Relaxed structures: Cd2Hg2ZnS5

The amount of As in Cd2Hg2ZnS5 was varied, by putting it in place of one S atom (next to 2 Hg and 2 Zn) in cells of 50, 20 and 10 atoms. In each cell the atoms and the lattice relaxed.

Cd2Hg2ZnS5 (I-4m2), relaxed in r2SCAN:
{"group": "I-4m2", "cell": {"a": 4.081, "c": 29.236}, "sites": [["Cd", "4e", 0, 0, 0.3016], ["Hg", "4e", 0, 0, 0.0942], ["S", "2d", 0, 0.5, 0.75], ["S", "4f", 0, 0.5, 0.147], ["S", "4f", 0, 0.5, 0.5413], ["Zn", "2b", 0, 0, 0.5]]}

Cd2Hg2ZnS5 (I-4m2), relaxed in r2SCAN+D4:
{"group": "I-4m2", "cell": {"a": 4.065, "c": 29.139}, "sites": [["Cd", "4e", 0, 0, 0.3016], ["Hg", "4e", 0, 0, 0.0941], ["S", "2d", 0, 0.5, 0.75], ["S", "4f", 0, 0.5, 0.147], ["S", "4f", 0, 0.5, 0.5413], ["Zn", "2b", 0, 0, 0.5]]}

Cd2Hg2ZnS5 (I-4m2), relaxed in PBEsol0:
{"group": "I-4m2", "cell": {"a": 4.043, "c": 28.828}, "sites": [["Cd", "4e", 0, 0, 0.3016], ["Hg", "4e", 0, 0, 0.0945], ["S", "2d", 0, 0.5, 0.75], ["S", "4f", 0, 0.5, 0.1469], ["S", "4f", 0, 0.5, 0.542], ["Zn", "2b", 0, 0, 0.5]]}

As substituting for S (next to 2 Hg and 2 Zn) in Cd2Hg2ZnS5 (I-4m2), 4% As, relaxed in r2SCAN:
50
Lattice="8.1375 4.0896 0 4.0616 -8.165 0 2.0379 6.1273 -14.7213" pbc="T T T"
Zn 8.134 0.044 -14.709
Zn 8.137 4.09 -14.711
Zn 8.141 8.135 -14.709
As 4.069 2.045 -13.652
S 12.201 1.993 -13.482
S 8.106 2.064 -13.482
S 8.169 6.116 -13.482
S 4.074 6.186 -13.482
Hg 6.1 -2.038 -11.909
Hg 5.929 2.063 -11.933
Hg 10.138 2.076 -11.943
Hg 6.137 6.103 -11.943
Hg 10.346 6.116 -11.933
S 6.122 0.003 -10.366
S 10.168 0.007 -10.407
S 2.015 4.086 -10.366
S 6.126 4.102 -10.356
S 10.149 4.078 -10.356
Cd 4.073 -0.017 -8.88
Cd 8.158 -0.001 -8.868
Cd 12.179 0.015 -8.868
Cd 4.064 4.107 -8.88
Cd 8.137 4.09 -8.826
S 4.069 2.045 -7.382
S 4.065 -2.042 -7.345
S 8.134 -2.034 -7.345
S 8.15 2.034 -7.345
S 8.125 6.146 -7.345
Cd 6.096 2.035 -5.863
Cd 2.041 2.054 -5.863
Cd 6.1 -2.038 -5.83
Cd 10.158 -2.019 -5.821
Cd 10.178 2.033 -5.821
S 2.058 0.012 -4.356
S 6.08 4.078 -4.356
S 6.061 -4.087 -4.336
S 6.138 0.012 -4.336
S 10.168 0.007 -4.298
Hg 8.137 4.09 -2.853
Hg 8.098 -4.117 -2.812
Hg 4.101 0.042 -2.812
Hg 4.052 -4.071 -2.716
Hg 8.147 -0.005 -2.716
S 4.085 -6.166 -1.253
S 8.112 -2.091 -1.251
S 4.087 -1.984 -1.251
S 8.114 2.09 -1.253
S 4.069 2.045 -1.217
Zn 10.168 -2.153 -0.037
Zn 2.031 -1.922 -0.037

As substituting for S (next to 2 Hg and 2 Zn) in Cd2Hg2ZnS5 (I-4m2), 4% As, relaxed in PBEsol:
50
Lattice="8.0797 4.0551 0 4.0356 -8.1017 0 2.022 6.0784 -14.5658" pbc="T T T"
Zn 8.078 0.045 -14.553
Zn 8.08 4.055 -14.554
Zn 8.081 8.066 -14.553
As 4.04 2.028 -13.501
S 8.058 2.046 -13.327
S 12.119 1.973 -13.331
S 4.04 6.137 -13.331
S 8.102 6.065 -13.327
Hg 6.058 -2.023 -11.776
Hg 5.91 2.038 -11.809
Hg 10.076 2.055 -11.807
Hg 6.083 6.055 -11.807
Hg 10.25 6.072 -11.809
S 6.081 0.003 -10.255
S 10.098 0.004 -10.292
S 1.999 4.052 -10.255
S 10.078 4.048 -10.249
S 6.081 4.062 -10.249
Cd 4.043 -0.014 -8.788
Cd 8.099 -0.004 -8.77
Cd 12.096 0.012 -8.77
Cd 4.036 4.07 -8.788
Cd 8.08 4.055 -8.737
S 4.037 -2.024 -7.268
S 8.078 -2.023 -7.268
S 4.04 2.028 -7.303
S 8.092 2.017 -7.268
S 8.067 6.094 -7.268
Cd 6.058 -2.023 -5.772
Cd 10.089 -2.006 -5.763
Cd 2.026 2.037 -5.802
Cd 6.054 2.018 -5.802
Cd 10.106 2.015 -5.763
S 6.021 -4.056 -4.292
S 2.043 0.011 -4.31
S 6.094 0.01 -4.292
S 10.098 0.004 -4.256
S 6.037 4.044 -4.31
Hg 8.045 -4.083 -2.786
Hg 4.07 0.036 -2.786
Hg 8.08 4.055 -2.826
Hg 4.027 -4.04 -2.697
Hg 8.089 -0.006 -2.697
S 4.06 -6.117 -1.245
S 8.058 -2.074 -1.242
S 4.058 -1.973 -1.242
S 4.04 2.028 -1.211
S 8.055 2.07 -1.245
Zn 10.1 -2.143 -0.039
Zn 2.016 -1.904 -0.039

As substituting for S (next to 2 Hg and 2 Zn) in Cd2Hg2ZnS5 (I-4m2), 4% As, relaxed in r2SCAN+D4:
50
Lattice="8.1039 4.0712 0 4.0459 -8.1303 0 2.029 6.1008 -14.6752" pbc="T T T"
Zn 8.1 0.043 -14.661
Zn 8.104 4.071 -14.663
Zn 8.108 8.099 -14.661
As 4.052 2.036 -13.618
S 12.151 1.983 -13.438
S 8.07 2.054 -13.438
S 8.138 6.088 -13.438
S 4.057 6.16 -13.438
Hg 6.075 -2.03 -11.871
Hg 5.902 2.049 -11.899
Hg 10.094 2.069 -11.906
Hg 6.113 6.074 -11.906
Hg 10.306 6.094 -11.899
S 10.127 0.006 -10.377
S 6.1 0.004 -10.333
S 2.004 4.068 -10.333
S 6.101 4.08 -10.325
S 10.107 4.063 -10.325
Cd 4.056 -0.018 -8.854
Cd 4.048 4.089 -8.854
Cd 8.127 -0.001 -8.84
Cd 12.126 0.014 -8.84
Cd 8.104 4.071 -8.799
S 4.052 2.036 -7.361
S 4.049 -2.033 -7.322
S 8.101 -2.026 -7.322
S 8.119 2.024 -7.322
S 8.089 6.118 -7.322
Cd 6.075 -2.03 -5.811
Cd 10.116 -2.009 -5.801
Cd 2.032 2.046 -5.846
Cd 6.072 2.025 -5.846
Cd 10.138 2.022 -5.801
S 6.032 -4.071 -4.322
S 2.052 0.013 -4.343
S 6.117 0.012 -4.322
S 10.127 0.006 -4.281
S 6.052 4.058 -4.343
Hg 8.104 4.071 -2.851
Hg 8.062 -4.104 -2.804
Hg 4.088 0.045 -2.804
Hg 4.035 -4.053 -2.701
Hg 8.115 -0.006 -2.701
S 4.071 -6.143 -1.248
S 8.079 -2.087 -1.246
S 4.07 -1.972 -1.246
S 4.052 2.036 -1.209
S 8.079 2.084 -1.248
Zn 10.128 -2.15 -0.039
Zn 2.022 -1.91 -0.039

As substituting for S (next to 2 Hg and 2 Zn) in Cd2Hg2ZnS5 (I-4m2), 10% As, relaxed in r2SCAN:
20
Lattice="4.0338 4.0944 0 -4.0349 4.0955 0 -2.0169 -2.0472 14.8984" pbc="T T T"
As 2.017 4.095 1.139
S -2.018 4.095 1.281
Hg -0.119 -0.005 2.847
Hg 0.118 4.1 2.847
S 0 2.047 4.427
S -0.001 6.142 4.437
Cd 2.011 2.043 5.958
Cd -2.012 2.052 5.958
S -2.017 0 7.465
S -2.018 4.095 7.468
Cd -4.037 4.073 8.995
Cd 0.002 4.118 8.995
S -4.035 2.048 10.523
S 0 2.047 10.467
Hg -1.981 2.048 12.067
Hg 1.981 2.046 12.067
S -2.017 0 13.598
S -2.018 4.095 13.599
Zn -4.034 0.089 14.872
Zn -4.036 4.008 14.872

As substituting for S (next to 2 Hg and 2 Zn) in Cd2Hg2ZnS5 (I-4m2), 10% As, relaxed in PBEsol:
20
Lattice="4.0049 4.0586 0 -4.0068 4.0604 0 -2.0025 -2.0293 14.7551" pbc="T T T"
As 2.002 4.059 1.131
S -2.004 4.06 1.286
Hg -0.11 -0.005 2.829
Hg 0.109 4.065 2.829
S 0 2.03 4.386
S -0.001 6.089 4.396
Cd -1.998 2.032 5.901
Cd 1.997 2.027 5.901
S -2.003 0 7.395
S -2.004 4.06 7.394
Cd -4.008 4.038 8.906
Cd 0 4.082 8.906
S -4.006 2.031 10.421
S 0 2.03 10.363
Hg -1.968 2.03 11.945
Hg 1.967 2.029 11.945
S -2.003 0 13.462
S -2.004 4.06 13.463
Zn -4.005 0.097 14.725
Zn -4.007 3.964 14.725

As substituting for S (next to 2 Hg and 2 Zn) in Cd2Hg2ZnS5 (I-4m2), 10% As, relaxed in r2SCAN+D4:
20
Lattice="4.0153 4.0736 0 -4.0162 4.0744 0 -2.0077 -2.0368 14.8715" pbc="T T T"
As 2.007 4.074 1.132
S -2.008 4.074 1.285
Hg -0.124 -0.006 2.843
Hg 0.123 4.08 2.843
S 0 2.037 4.417
S -0.001 6.111 4.429
Cd -2.001 2.042 5.947
Cd 2.001 2.032 5.947
S -2.008 0 7.451
S -2.008 4.074 7.455
Cd -4.019 4.049 8.979
Cd 0.002 4.1 8.979
S 0 2.037 10.445
S -4.016 2.037 10.508
Hg -1.969 2.038 12.045
Hg 1.968 2.036 12.045
S -2.008 0 13.575
S -2.008 4.074 13.577
Zn -4.015 0.094 14.843
Zn -4.017 3.981 14.843

As substituting for S (next to 2 Hg and 2 Zn) in Cd2Hg2ZnS5 (I-4m2), 20% As, spin-polarized, relaxed in r2SCAN:
10
Lattice="0 -4.0506 0 3.9961 0 0 -1.9981 -2.0253 15.3135" pbc="T T T"
As 1.998 -4.051 1.298
Hg 0 -4.051 2.988
S 0 -2.025 4.617
Cd 1.998 -2.025 6.159
S 1.998 -4.051 7.695
Cd 0 -4.051 9.235
S 0 -2.025 10.765
Hg 1.998 -2.025 12.347
S 1.998 -4.051 13.925
Zn 0 -4.051 15.196

As substituting for S (next to 2 Hg and 2 Zn) in Cd2Hg2ZnS5 (I-4m2), 20% As, spin-polarized, relaxed in PBEsol:
10
Lattice="0 -4.0205 0 3.9732 0 0 -1.9866 -2.0103 15.1313" pbc="T T T"
As 1.987 -4.021 1.29
Hg 0 -4.021 2.96
S 0 -2.01 4.558
Cd 1.987 -2.01 6.085
S 1.987 -4.021 7.601
Cd 0 -4.021 9.122
S 0 -2.01 10.636
Hg 1.987 -2.01 12.197
S 1.987 -4.021 13.757
Zn 0 -4.021 15.016

As substituting for S (next to 2 Hg and 2 Zn) in Cd2Hg2ZnS5 (I-4m2), 20% As, spin-polarized, relaxed in r2SCAN+D4:
10
Lattice="0 -4.0298 0 3.9766 0 0 -1.9883 -2.0149 15.2866" pbc="T T T"
As 1.988 -4.03 1.295
Hg 0 -4.03 2.982
S 0 -2.015 4.607
Cd 1.988 -2.015 6.147
S 1.988 -4.03 7.681
Cd 0 -4.03 9.22
S 0 -2.015 10.747
Hg 1.988 -2.015 12.327
S 1.988 -4.03 13.902
Zn 0 -4.03 15.17

As substituting for S (next to 2 Hg and 2 Zn) in Cd2Hg2ZnS5 (I-4m2), 20% As, spin-polarized, relaxed in PBEsol0:
10
Lattice="0 -4.0081 0 3.9419 0 0 -1.971 -2.004 15.1837" pbc="T T T"
As 1.971 -4.008 1.304
Hg 0 -4.008 3.001
S 0 -2.004 4.581
Cd 1.971 -2.004 6.117
S 1.971 -4.008 7.63
Cd 0 -4.008 9.161
S 0 -2.004 10.669
Hg 1.971 -2.004 12.229
S 1.971 -4.008 13.771
Zn 0 -4.008 15.046
